Relaxed structures: Sc5InAl2

One point defect at a time was put into Sc5InAl2: Sc vacancy (12-fold site); In-on-Sc antisite (12-fold site). The perfect cell has 32 atoms. Its lattice was held, and the atoms relaxed.

Sc5InAl2 (I4/mcm), relaxed in r2SCAN:
{"group": "I4/mcm", "cell": {"a": 7.611, "c": 12.238}, "sites": [["Al", "8h", 0.1344, 0.3656, 0.5], ["In", "4a", 0, 0, 0.25], ["Sc", "4c", 0, 0, 0], ["Sc", "16l", 0.1582, 0.3418, 0.1505]]}

Sc5InAl2 (I4/mcm), relaxed in PBEsol:
{"group": "I4/mcm", "cell": {"a": 7.584, "c": 11.947}, "sites": [["Al", "8h", 0.1389, 0.3611, 0.5], ["In", "4a", 0, 0, 0.25], ["Sc", "4c", 0, 0, 0], ["Sc", "16l", 0.1555, 0.3444, 0.1518]]}

A neutral Sc vacancy (12-fold site) in Sc5InAl2 (I4/mcm), 32-atom cell, relaxed in r2SCAN:
31
Lattice="0 7.6107 0 7.6107 0 0 0 0 -12.2383" pbc="T T T"
Sc 7.599 0.172 -12.235
Sc 3.977 3.794 -12.235
Al 1.179 3.053 -12.062
Al 6.858 4.984 -12.062
Al 2.459 6.265 -11.882
Sc 2.661 1.172 -10.461
Sc 4.977 6.467 -10.461
Sc 6.421 2.615 -10.437
In 3.803 3.795 -9.236
In 7.6 7.609 -9.236
Sc 2.496 6.302 -8.186
Sc 4.986 1.18 -8.067
Sc 1.266 2.552 -7.975
Sc 6.358 5.071 -7.975
Al 2.799 0.938 -6.19
Al 6.573 2.768 -6.203
Sc 3.766 3.783 -6.159
Al 0.985 4.79 -6.152
Al 4.743 6.604 -6.19
Sc 7.589 7.572 -6.159
Sc 1.237 2.532 -4.322
Sc 6.337 5.042 -4.322
Sc 2.607 6.412 -4.299
Sc 4.977 1.172 -4.208
In 7.575 0.022 -3.054
In 3.827 3.77 -3.054
Sc 1.223 5.028 -1.972
Sc 6.539 2.734 -1.763
Sc 2.549 1.139 -1.655
Sc 4.945 6.354 -1.655
Al 4.898 1.093 -0.04

A neutral Sc vacancy (12-fold site) in Sc5InAl2 (I4/mcm), 32-atom cell, relaxed in PBEsol:
31
Lattice="0 7.5835 0 7.5835 0 0 0 0 -11.9466" pbc="T T T"
Al 1.257 3.091 -11.71
Al 6.882 5.049 -11.71
Al 2.322 6.114 -11.497
Sc 2.661 1.115 -10.213
Sc 6.437 2.646 -10.18
Sc 4.907 6.453 -10.213
In 3.775 3.767 -9.035
In 7.559 7.567 -9.035
Sc 2.449 6.241 -8.023
Sc 4.969 1.177 -7.916
Sc 1.227 2.579 -7.827
Sc 6.371 5.019 -7.827
Al 2.764 0.936 -6.095
Al 4.728 6.555 -6.095
Al 6.521 2.73 -6.039
Sc 3.741 3.758 -6.025
Al 0.996 4.788 -5.96
Sc 7.549 7.533 -6.025
Sc 1.236 2.5 -4.213
Sc 6.292 5.027 -4.213
Sc 2.63 6.422 -4.177
Sc 4.937 1.146 -4.079
In 7.545 0.018 -2.985
In 3.81 3.753 -2.985
Sc 1.2 4.992 -1.959
Sc 6.554 2.763 -1.722
Sc 2.565 1.109 -1.596
Sc 4.9 6.357 -1.596
Sc 0.007 0.237 -0.016
Al 4.919 1.127 -0.033
Sc 4.029 3.798 -0.016

A neutral In-on-Sc antisite (12-fold site) in Sc5InAl2 (I4/mcm), 32-atom cell, relaxed in r2SCAN:
32
Lattice="0 7.6107 0 7.6107 0 0 0 0 -12.2383" pbc="T T T"
Al 4.856 1.05 -12.206
Sc 3.781 3.804 -12.185
Al 2.759 6.565 -12.185
Sc 7.609 7.586 -12.185
Sc 2.606 1.236 -10.437
Sc 6.426 2.621 -10.423
In 1.097 4.902 -10.382
Sc 5.041 6.412 -10.437
In 0.006 0.115 -9.127
In 3.92 3.812 -9.127
Sc 4.96 1.154 -8.029
Sc 1.314 2.671 -7.951
Sc 6.476 5.119 -7.951
Sc 2.541 6.346 -8.027
Al 6.594 2.789 -6.222
Sc 7.606 0.002 -6.082
Al 2.791 0.983 -6.136
Sc 3.807 3.801 -6.082
Al 1.03 4.836 -6.067
Al 4.789 6.597 -6.136
Sc 5.02 1.214 -4.284
Sc 1.204 2.558 -4.299
Sc 6.363 5.01 -4.299
Sc 2.627 6.432 -4.247
In 7.601 0.008 -3.029
In 3.813 3.796 -3.029
Sc 1.19 4.995 -1.906
Sc 2.608 1.193 -1.778
Sc 6.392 2.587 -1.844
Sc 4.998 6.413 -1.778
Al 0.984 2.766 -0.089
Al 6.571 4.79 -0.089

A neutral In-on-Sc antisite (12-fold site) in Sc5InAl2 (I4/mcm), 32-atom cell, relaxed in PBEsol:
32
Lattice="0 7.5835 0 7.5835 0 0 0 0 -11.9466" pbc="T T T"
Al 4.884 1.092 -11.913
Sc 3.759 3.785 -11.876
Al 2.711 6.503 -11.927
Sc 7.577 7.551 -11.876
Sc 2.61 1.2 -10.182
Sc 6.436 2.644 -10.15
Sc 4.992 6.402 -10.182
In 1.1 4.892 -10.148
In 0.006 0.121 -8.896
In 3.913 3.798 -8.896
Sc 4.932 1.141 -7.859
Sc 1.294 2.699 -7.781
Sc 6.491 5.085 -7.781
Sc 2.536 6.328 -7.848
Al 6.539 2.747 -6.079
Al 2.75 1.002 -6.009
Al 4.794 6.542 -6.009
Sc 3.789 3.782 -5.915
Al 1.061 4.853 -5.884
Sc 7.573 7.58 -5.915
Sc 4.978 1.186 -4.168
Sc 1.184 2.55 -4.182
Sc 6.342 4.976 -4.182
Sc 2.65 6.442 -4.113
In 7.578 0.008 -2.94
In 3.8 3.786 -2.94
Sc 1.152 4.944 -1.904
Sc 6.387 2.595 -1.839
Sc 2.628 1.174 -1.747
Sc 4.966 6.42 -1.747
Al 0.999 2.718 -0.1
Al 6.51 4.791 -0.1
